Computed properties of MgSnZn2O4 (P-42m)

This crystal was derived from MgCdZn2O4 (P-42m; itself made from ZnO by substitution) by replacing Cd by Sn.

How was it computed?
The geometry is from PBE (GPAW, 800 eV cutoff) under symmetry constraints. Single-point runs followed with the hybrid PBE0@PBE (GPAW). Values from the machine-learned potential SevenNet-0 follow a separate relaxation.

Computing times, on virtual CPUs of a shared server
Method | k-points | One run
PBE (GPAW) | 8×8×8 | 2.8 min on 4 CPUs
TPSS (VASP) | 8×8×8 | not given
PBE0@PBE (GPAW) | 5×5×5 | 6.9 min on 6 CPUs
SevenNet-0 | n/a | under 1 s on 1 CPU
One run is the wall time to compute the 8-atom cell from scratch, at fixed geometry with those k-points, plus any analysis of its bands, orbitals and charges, which differs between methods.

A machine-learned potential finds that this structure, once disturbed, distorts and gains at least 7 meV per atom. The PBE0@PBE k-mesh misses a band edge, which was reached by a step of 0.23 eV along the PBE bands.

Where are the atoms?
The crystal is tetragonal (P-42m). Its primitive cell in extended XYZ format, in Å:
8
Lattice="4.8514 0 0 0 4.8514 0 0 0 4.7467" pbc="T T T"
O 1.114 1.114 3.475
O 3.738 3.738 3.475
O 1.114 3.738 1.272
O 3.738 1.114 1.272
Mg 0 0 0
Zn 0 2.426 2.373
Zn 2.426 0 2.373
Sn 2.426 2.426 0

Mg has 4 O at 2.02 Å; Zn has 4 O at 2.04 Å; Sn has 4 O at 2.25 Å.

What does the calculation predict?
Property | Method and value
Band gap (eV) | PBE gives 0.75, PBE0@PBE gives 2.06
Formation energy (eV/atom) | PBE gives −1.515, SevenNet-0 gives −1.554
Volume per atom (Å³) | PBE gives 13.96, SevenNet-0 gives 14.07

In PBE the gap is indirect; the valence edge is mainly O p and Sn s.

What is known of its stability?
At 0 K, SevenNet-0 finds it unstable against strain.